Relaxed structures: Sr2MnO3

A uniaxial stress strained Sr2MnO3 along [010]. Positive strain is tensile. The atoms and the rest of the lattice relaxed, so that the only stress is the imposed one.

Sr2MnO3 (Immm), spin-polarized, relaxed in r2SCAN:
{"group": "Immm", "cell": {"a": 3.577, "b": 3.894, "c": 12.685}, "sites": [["Mn", "2a", 0, 0, 0], ["O", "2d", 0, 0.5, 0], ["O", "4i", 0, 0, 0.1544], ["Sr", "4i", 0, 0, 0.3526]]}

Sr2MnO3 (Immm), spin-polarized, relaxed in PBEsol:
{"group": "Immm", "cell": {"a": 3.565, "b": 3.826, "c": 12.509}, "sites": [["Mn", "2a", 0, 0, 0], ["O", "2d", 0, 0.5, 0], ["O", "4i", 0, 0, 0.1536], ["Sr", "4i", 0, 0, 0.3537]]}

Sr2MnO3 (Immm), spin-polarized, relaxed in HSE06:
{"group": "Immm", "cell": {"a": 3.566, "b": 3.919, "c": 12.704}, "sites": [["Mn", "2a", 0, 0, 0], ["O", "2d", 0, 0.5, 0], ["O", "4i", 0, 0, 0.1545], ["Sr", "4i", 0, 0, 0.352]]}

Sr2MnO3 (Immm), -1% uniaxial strain along [010], spin-polarized, relaxed in r2SCAN:
{"group": "C2/m", "cell": {"a": 5.265, "b": 12.709, "c": 3.589, "beta": 132.93}, "sites": [["Mn", "2a", 0, 0, 0], ["O", "2d", 0, 0.5, 0.5], ["O", "4g", 0, 0.1544, 0], ["Sr", "4g", 0, 0.3526, 0]]}

Sr2MnO3 (Immm), -1% uniaxial strain along [010], spin-polarized, relaxed in PBEsol:
{"group": "C2/m", "cell": {"a": 5.209, "b": 12.526, "c": 3.577, "beta": 133.35}, "sites": [["Mn", "2a", 0, 0, 0], ["O", "2d", 0, 0.5, 0.5], ["O", "4g", 0, 0.1536, 0], ["Sr", "4g", 0, 0.3537, 0]]}

Sr2MnO3 (Immm), -1% uniaxial strain along [010], spin-polarized, relaxed in HSE06:
{"group": "C2/m", "cell": {"a": 5.273, "b": 12.744, "c": 3.573, "beta": 132.63}, "sites": [["Mn", "2a", 0, 0, 0], ["O", "2d", 0, 0.5, 0.5], ["O", "4g", 0, 0.1546, 0], ["Sr", "4g", 0, 0.3519, 0]]}

Sr2MnO3 (Immm), -0.5% uniaxial strain along [010], spin-polarized, relaxed in r2SCAN:
{"group": "Immm", "cell": {"a": 3.581, "b": 3.874, "c": 12.701}, "sites": [["Mn", "2a", 0, 0, 0], ["O", "2d", 0, 0.5, 0], ["O", "4i", 0, 0, 0.1544], ["Sr", "4i", 0, 0, 0.3526]]}

Sr2MnO3 (Immm), -0.5% uniaxial strain along [010], spin-polarized, relaxed in PBEsol:
{"group": "Immm", "cell": {"a": 3.571, "b": 3.807, "c": 12.517}, "sites": [["Mn", "2a", 0, 0, 0], ["O", "2d", 0, 0.5, 0], ["O", "4i", 0, 0, 0.1536], ["Sr", "4i", 0, 0, 0.3537]]}

Sr2MnO3 (Immm), -0.5% uniaxial strain along [010], spin-polarized, relaxed in HSE06:
{"group": "Immm", "cell": {"a": 3.569, "b": 3.899, "c": 12.725}, "sites": [["Mn", "2a", 0, 0, 0], ["O", "2d", 0, 0.5, 0], ["O", "4i", 0, 0, 0.1546], ["Sr", "4i", 0, 0, 0.352]]}

Sr2MnO3 (Immm), +0.5% uniaxial strain along [010], spin-polarized, relaxed in r2SCAN:
{"group": "Immm", "cell": {"a": 3.572, "b": 3.913, "c": 12.673}, "sites": [["Mn", "2a", 0, 0, 0], ["O", "2d", 0, 0.5, 0], ["O", "4i", 0, 0, 0.1543], ["Sr", "4i", 0, 0, 0.3526]]}

Sr2MnO3 (Immm), +0.5% uniaxial strain along [010], spin-polarized, relaxed in PBEsol:
{"group": "Immm", "cell": {"a": 3.56, "b": 3.845, "c": 12.5}, "sites": [["Mn", "2a", 0, 0, 0], ["O", "2d", 0, 0.5, 0], ["O", "4i", 0, 0, 0.1537], ["Sr", "4i", 0, 0, 0.3537]]}

Sr2MnO3 (Immm), +0.5% uniaxial strain along [010], spin-polarized, relaxed in HSE06:
{"group": "Immm", "cell": {"a": 3.562, "b": 3.938, "c": 12.684}, "sites": [["Mn", "2a", 0, 0, 0], ["O", "2d", 0, 0.5, 0], ["O", "4i", 0, 0, 0.1545], ["Sr", "4i", 0, 0, 0.3521]]}

Sr2MnO3 (Immm), +1% uniaxial strain along [010], spin-polarized, relaxed in r2SCAN:
{"group": "Immm", "cell": {"a": 3.567, "b": 3.933, "c": 12.658}, "sites": [["Mn", "2a", 0, 0, 0], ["O", "2d", 0, 0.5, 0], ["O", "4i", 0, 0, 0.1543], ["Sr", "4i", 0, 0, 0.3526]]}

Sr2MnO3 (Immm), +1% uniaxial strain along [010], spin-polarized, relaxed in PBEsol:
{"group": "Immm", "cell": {"a": 3.555, "b": 3.865, "c": 12.491}, "sites": [["Mn", "2a", 0, 0, 0], ["O", "2d", 0, 0.5, 0], ["O", "4i", 0, 0, 0.1537], ["Sr", "4i", 0, 0, 0.3536]]}

Sr2MnO3 (Immm), +1% uniaxial strain along [010], spin-polarized, relaxed in HSE06:
{"group": "Immm", "cell": {"a": 3.559, "b": 3.958, "c": 12.664}, "sites": [["Mn", "2a", 0, 0, 0], ["O", "2d", 0, 0.5, 0], ["O", "4i", 0, 0, 0.1544], ["Sr", "4i", 0, 0, 0.3521]]}

Sr2MnO3 (Immm), +1% uniaxial strain along [010], other dimensions held, spin-polarized, relaxed in r2SCAN:
{"group": "Immm", "cell": {"a": 3.576, "b": 3.933, "c": 12.689}, "sites": [["Mn", "2a", 0, 0, 0], ["O", "2d", 0, 0.5, 0], ["O", "4i", 0, 0, 0.1542], ["Sr", "4i", 0, 0, 0.3527]]}

Sr2MnO3 (Immm), +1% uniaxial strain along [010], other dimensions held, spin-polarized, relaxed in PBEsol:
{"group": "Immm", "cell": {"a": 3.566, "b": 3.865, "c": 12.508}, "sites": [["Mn", "2a", 0, 0, 0], ["O", "2d", 0, 0.5, 0], ["O", "4i", 0, 0, 0.1536], ["Sr", "4i", 0, 0, 0.3537]]}

Sr2MnO3 (Immm), +1% uniaxial strain along [010], other dimensions held, spin-polarized, relaxed in HSE06:
{"group": "Immm", "cell": {"a": 3.564, "b": 3.958, "c": 12.71}, "sites": [["Mn", "2a", 0, 0, 0], ["O", "2d", 0, 0.5, 0], ["O", "4i", 0, 0, 0.1542], ["Sr", "4i", 0, 0, 0.3522]]}
